Relaxed structures: MgHgSeTe

The amount of Al in MgHgSeTe was varied, by putting it in place of one Mg atom in cells of 36 and 16 atoms. In each cell the atoms and the lattice relaxed.

MgHgSeTe (P3m1), relaxed in r2SCAN (VASP):
{"group": "P3m1", "cell": {"a": 4.475, "c": 7.249}, "sites": [["Hg", "1a", 0, 0, 0.5101], ["Mg", "1b", "1/3", "2/3", 0.9858], ["Se", "1b", "1/3", "2/3", 0.6315], ["Te", "1a", 0, 0, 0.1208]]}

Al substituting for Mg in MgHgSeTe (P3m1), 11.1% Al, relaxed in r2SCAN (VASP):
{"group": "R3m", "cell": {"a": 13.478, "c": 21.624}, "sites": [["Al", "3a", 0, 0, 0.7828], ["Hg", "9b", 0.2206, 0.4412, 0.6049], ["Hg", "9b", 0.221, 0.1105, 0.2749], ["Hg", "9b", 0.2216, 0.1108, 0.6026], ["Mg", "3a", 0, 0, 0.1172], ["Mg", "3a", 0, 0, 0.4498], ["Mg", "18c", 0.0026, 0.3334, 0.7835], ["Se", "3a", 0, 0, 0.2358], ["Se", "3a", 0, 0, 0.5687], ["Se", "3a", 0, 0, 0.8942], ["Se", "18c", 0.0015, 0.334, 0.9021], ["Te", "9b", 0.2118, 0.1059, 0.7392], ["Te", "9b", 0.2207, 0.1104, 0.0699], ["Te", "9b", 0.2218, 0.4436, 0.0728]]}

Al substituting for Mg in MgHgSeTe (P3m1), 11.1% Al, relaxed in PBEsol (VASP):
{"group": "R3m", "cell": {"a": 13.394, "c": 21.506}, "sites": [["Al", "3a", 0, 0, 0.7825], ["Hg", "9b", 0.221, 0.442, 0.6039], ["Hg", "9b", 0.2212, 0.1106, 0.2743], ["Hg", "9b", 0.2214, 0.1107, 0.6033], ["Mg", "3a", 0, 0, 0.1175], ["Mg", "3a", 0, 0, 0.4501], ["Mg", "18c", 0.003, 0.334, 0.7838], ["Se", "3a", 0, 0, 0.2368], ["Se", "3a", 0, 0, 0.5697], ["Se", "3a", 0, 0, 0.8951], ["Se", "18c", 0.0013, 0.3343, 0.9031], ["Te", "9b", 0.2124, 0.1062, 0.7386], ["Te", "9b", 0.2205, 0.1102, 0.0687], ["Te", "9b", 0.2218, 0.4437, 0.072]]}

Al substituting for Mg in MgHgSeTe (P3m1), 25% Al, relaxed in r2SCAN (VASP):
16
Lattice="-4.503 -0.0123 7.1712 4.503 -0.0123 7.1712 -4.503 7.8382 -0.0128" pbc="T T T"
Se -2.223 1.306 2.722
Se -4.503 5.241 2.692
Hg -2.28 3.911 3.364
Hg -4.503 7.812 3.45
Te -2.339 3.95 6.346
Te -4.503 7.719 6.39
Mg -2.311 1.269 7.333
Mg 2.311 1.269 7.333
Al -4.503 5.204 7.287
Mg 0 5.251 7.313
Se -4.503 5.228 9.695
Se -2.28 1.294 9.893
Hg -2.223 3.899 10.535
Hg 0 0.03 10.551
Te -4.503 7.789 13.433
Te -2.164 3.938 13.517

Al substituting for Mg in MgHgSeTe (P3m1), 25% Al, relaxed in PBEsol (VASP):
16
Lattice="-4.4742 -0.0114 7.1175 4.4742 -0.0114 7.1175 -4.4742 7.7923 -0.0117" pbc="T T T"
Se -2.205 1.304 2.725
Se -4.474 5.212 2.694
Hg -2.261 3.894 3.342
Hg -4.474 7.767 3.438
Te -2.32 3.925 6.279
Te -4.474 7.678 6.337
Al -4.474 5.169 7.23
Mg -2.306 1.26 7.282
Mg 2.306 1.26 7.282
Mg 0 5.226 7.262
Se -4.474 5.195 9.65
Se -2.269 1.292 9.842
Hg 0 0.026 10.433
Hg -2.213 3.882 10.46
Te -4.474 7.741 13.294
Te -2.154 3.913 13.397
